Crystal record: Cd3Zn2SSe4 (R3m)

The starting structure is that of CdSe (F-43m), with 1/5 of the Se replaced by S and 2/5 of the Cd replaced by Zn in one ordered arrangement.

r2SCAN: meta-GGA DFT (VASP), gave the structure
HSE06: hybrid DFT (VASP), at the r2SCAN geometry
PBEsol: plane-wave DFT (VASP), relaxed for itself

Computing times, on virtual CPUs of a shared Intel Xeon server
Method | k-points | One run
r2SCAN (VASP) | 8×8×8 | 4.9 min on 8 CPUs
PBEsol (VASP) | 8×8×8 | 3.8 min on 2 CPUs
SCAN (VASP) | 8×8×8 | 35 min on 6 CPUs
TASK (VASP) | 8×8×8 | 5 min on 6 CPUs
SCAN0 (VASP) | 5×5×5 | 22 min on 16 CPUs
HSE06 (VASP) | 5×5×5 | 49 min on 16 CPUs
One run is the wall time to compute the 10-atom cell from scratch, at fixed geometry with those k-points, plus any analysis of its bands, orbitals and charges, which differs between methods.

The formation energy's elemental references include the S8 molecule.

data_Cd3Zn2SSe4
_symmetry_space_group_name_H-M 'R3m'
_symmetry_Int_Tables_number 160
_cell_length_a 4.158
_cell_length_b 4.158
_cell_length_c 51.442
_cell_angle_alpha 90
_cell_angle_beta 90
_cell_angle_gamma 120
loop_
_atom_site_label
_atom_site_fract_x
_atom_site_fract_y
_atom_site_fract_z
S1 0 0 0.452
Zn1 0 0 0.5969
Zn2 0 0 0.2016
Se1 0 0 0.6445
Se2 0 0 0.2493
Se3 0 0 0.8538
Se4 0 0 0.0492
Cd1 0 0 0.9979
Cd2 0 0 0.8022
Cd3 0 0 0.4028

Property | Method and value
Band gap (eV) | r2SCAN gives 1.14, HSE06 gives 1.66, PBEsol gives 0.59
Formation energy (eV/atom) | r2SCAN gives −0.776, PBEsol gives −0.594
Volume per atom (Å³) | r2SCAN gives 25.67, PBEsol gives 25.15
Harmonic-mean electron mass (m_e) | r2SCAN gives 0.114, PBEsol gives 0.072

In r2SCAN the gap is direct; the valence edge is mainly Se p; the conduction edge is mainly Se s, Cd s and Zn s. SCAN0 typically makes a semiconductor's gap 0.7 eV too wide. The hybrid SCAN0 in the program VASP disagrees on the band gap, giving 2.50 eV. TASK in the program VASP disagrees on the band gap, giving 2.11 eV.

At 0 K, the machine-learned potential MACE-MPA-0 finds no imaginary vibration in a supercell of 40 atoms.